Relaxed structures: PdPt2CoGe2

In PdPt2CoGe2, every Pd atom was replaced by Ti, Ru or Au. Each began in the structure of PdPt2CoGe2, and the atoms and the lattice relaxed within its symmetry.

PdPt2CoGe2 (P-6m2), unstable to distortion according to a learned potential, relaxed in PBEsol (GPAW):
{"group": "P-6m2", "cell": {"a": 4.185, "c": 5.527}, "sites": [["Co", "1e", "2/3", "1/3", 0], ["Ge", "1c", "1/3", "2/3", 0], ["Ge", "1f", "2/3", "1/3", 0.5], ["Pd", "1d", "1/3", "2/3", 0.5], ["Pt", "2g", 0, 0, 0.2439]]}

PdPt2CoGe2 (P-6m2), unstable to distortion according to a learned potential, relaxed in LDA (our DFT code):
{"group": "P-6m2", "cell": {"a": 4.145, "c": 5.496}, "sites": [["Co", "1e", "2/3", "1/3", 0], ["Ge", "1c", "1/3", "2/3", 0], ["Ge", "1f", "2/3", "1/3", 0.5], ["Pd", "1d", "1/3", "2/3", 0.5], ["Pt", "2g", 0, 0, 0.2436]]}

PdPt2CoGe2 (P-6m2), unstable to distortion according to a learned potential, relaxed in r2SCAN (our DFT code):
{"group": "P-6m2", "cell": {"a": 4.193, "c": 5.572}, "sites": [["Co", "1e", "2/3", "1/3", 0], ["Ge", "1c", "1/3", "2/3", 0], ["Ge", "1f", "2/3", "1/3", 0.5], ["Pd", "1d", "1/3", "2/3", 0.5], ["Pt", "2g", 0, 0, 0.2432]]}

TiPt2CoGe2 (P-6m2), spin-polarized, unstable to distortion according to a learned potential, relaxed in LDA (our DFT code):
{"group": "P-6m2", "cell": {"a": 4.269, "c": 5.26}, "sites": [["Co", "1e", "2/3", "1/3", 0], ["Ge", "1c", "1/3", "2/3", 0], ["Ge", "1f", "2/3", "1/3", 0.5], ["Pt", "2g", 0, 0, 0.2494], ["Ti", "1d", "1/3", "2/3", 0.5]]}

TiPt2CoGe2 (P-6m2), spin-polarized, unstable to distortion according to a learned potential, relaxed in r2SCAN (our DFT code) (doubtful):
{"group": "P-6m2", "cell": {"a": 4.363, "c": 5.357}, "sites": [["Co", "1e", "2/3", "1/3", 0], ["Ge", "1c", "1/3", "2/3", 0], ["Ge", "1f", "2/3", "1/3", 0.5], ["Pt", "2g", 0, 0, 0.2489], ["Ti", "1d", "1/3", "2/3", 0.5]]}

RuPt2CoGe2 (P-6m2), unstable to distortion according to a learned potential, relaxed in LDA (our DFT code):
{"group": "P-6m2", "cell": {"a": 4.148, "c": 5.407}, "sites": [["Co", "1e", "2/3", "1/3", 0], ["Ge", "1c", "1/3", "2/3", 0], ["Ge", "1f", "2/3", "1/3", 0.5], ["Pt", "2g", 0, 0, 0.2447], ["Ru", "1d", "1/3", "2/3", 0.5]]}

RuPt2CoGe2 (P-6m2), unstable to distortion according to a learned potential, relaxed in r2SCAN (our DFT code):
{"group": "P-6m2", "cell": {"a": 4.184, "c": 5.502}, "sites": [["Co", "1e", "2/3", "1/3", 0], ["Ge", "1c", "1/3", "2/3", 0], ["Ge", "1f", "2/3", "1/3", 0.5], ["Pt", "2g", 0, 0, 0.2439], ["Ru", "1d", "1/3", "2/3", 0.5]]}

AuPt2CoGe2 (P-6m2), unstable to distortion according to a learned potential, relaxed in LDA (our DFT code):
{"group": "P-6m2", "cell": {"a": 4.239, "c": 5.53}, "sites": [["Au", "1d", "1/3", "2/3", 0.5], ["Co", "1e", "2/3", "1/3", 0], ["Ge", "1c", "1/3", "2/3", 0], ["Ge", "1f", "2/3", "1/3", 0.5], ["Pt", "2g", 0, 0, 0.2409]]}

AuPt2CoGe2 (P-6m2), unstable to distortion according to a learned potential, relaxed in r2SCAN (our DFT code):
{"group": "P-6m2", "cell": {"a": 4.286, "c": 5.623}, "sites": [["Au", "1d", "1/3", "2/3", 0.5], ["Co", "1e", "2/3", "1/3", 0], ["Ge", "1c", "1/3", "2/3", 0], ["Ge", "1f", "2/3", "1/3", 0.5], ["Pt", "2g", 0, 0, 0.2403]]}
